Ge2WO5 (C2/m)

This crystal was modelled from Pb2WO5 (C2/m) by replacing Pb by Ge.

How was it computed?
The geometry is from PBEsol (VASP, 520 eV cutoff) under symmetry constraints. Single-point runs followed with the hybrid HSE06@PBE (GPAW). Values from the machine-learned potential PET-MAD-S 1.6 follow a separate relaxation.

Computing times, on virtual CPUs of a shared server
Method | k-points | One run
PBEsol (VASP) | 5×5×4 | not given
r2SCAN (VASP) | 5×5×4 | not given
HSE06@PBE (GPAW) | 3×3×2 | 5.1 min on 6 CPUs
PET-MAD-S 1.6 | n/a | under 1 s on 1 CPU
One run is the wall time to compute the 16-atom cell from scratch, at fixed geometry with those k-points, plus any analysis of its bands, orbitals and charges, which differs between methods.

A machine-learned potential finds that this structure, once disturbed, distorts and gains at least 15 meV per atom. The HSE06@PBE k-mesh misses a band edge, which was reached by a step of 0.14 eV along the PBEsol bands. Spin-orbit coupling is left out of the properties listed below, though the crystal holds W. In PBEsol, the valence edge lies off the points of symmetry and was only roughly located, which at times puts the hole mass 10% or more off.

Where are the atoms?
The crystal is monoclinic (C2/m). Its primitive cell in extended XYZ format, in Å:
16
Lattice="6.922 -2.7104 -0.0646 6.922 2.7104 -0.0646 -2.7426 0 6.381" pbc="T T T"
O 6.922 -1.368 -0.065
O 6.922 1.368 -0.065
O 2.137 0 4.48
O 8.964 0 1.772
O 4.486 -1.274 1.231
O 6.615 -1.274 5.021
O 0.009 0 2.483
O 11.093 0 3.769
O 4.486 1.274 1.231
O 6.615 1.274 5.021
W 0.389 0 4.276
W 10.713 0 1.976
Ge 4.978 0 4.844
Ge 6.124 0 1.408
Ge 9.869 0 5.357
Ge 1.233 0 0.895

What does the calculation predict?
Band gap (eV): PBEsol gives 2.61, HSE06@PBE gives 3.80
Formation energy (eV/atom): PBEsol gives −1.598
Volume per atom (Å³): PBEsol gives 14.90, PET-MAD-S 1.6 gives 15.16
Harmonic-mean hole mass (m_e): PBEsol gives 2.74

In PBEsol the gap is indirect; the valence edge is mainly O p and Ge s; the conduction edge is mainly W d and Ge p.

What is known of its stability?
At 0 K, PET-MAD-S 1.6 finds it unstable against strain.